Relaxed structures: SiC2N4

In SiC2N4, a fraction x of the Si atoms was replaced by Sn. Every composition used one cell of 14 atoms with 2 of these sites, and the atoms and the lattice relaxed.

SiC2N4 (Pn-3m), relaxed in SCAN+rVV10 (VASP):
{"group": "Pn-3m", "origin": 2, "cell": {"a": 6.626}, "sites": [["C", "4c", 0, 0, 0.5], ["N", "8e", 0.1045, 0.1045, 0.3955], ["Si", "2a", 0.25, 0.25, 0.25]]}

SnSiC4N8 (P-43m), unstable to distortion according to a learned potential, relaxed in PBEsol (GPAW):
{"group": "P-43m", "cell": {"a": 6.986}, "sites": [["C", "4e", 0.2608, 0.2608, 0.7392], ["N", "4e", 0.1611, 0.1611, 0.8389], ["N", "4e", 0.3607, 0.3607, 0.6393], ["Si", "1b", 0.5, 0.5, 0.5], ["Sn", "1a", 0, 0, 0]]}

SnC2N4 (Pn-3m), unstable to distortion according to a learned potential, relaxed in PBEsol (GPAW):
{"group": "Pn-3m", "origin": 2, "cell": {"a": 7.292}, "sites": [["C", "4c", 0, 0, 0.5], ["N", "8e", 0.0957, 0.0957, 0.4043], ["Sn", "2a", 0.25, 0.25, 0.25]]}

SnC2N4 (Pn-3m), unstable to distortion according to a learned potential, relaxed in r2SCAN (VASP):
{"group": "Pn-3m", "origin": 2, "cell": {"a": 7.293}, "sites": [["C", "4c", 0, 0, 0.5], ["N", "8e", 0.0954, 0.0954, 0.4046], ["Sn", "2a", 0.25, 0.25, 0.25]]}
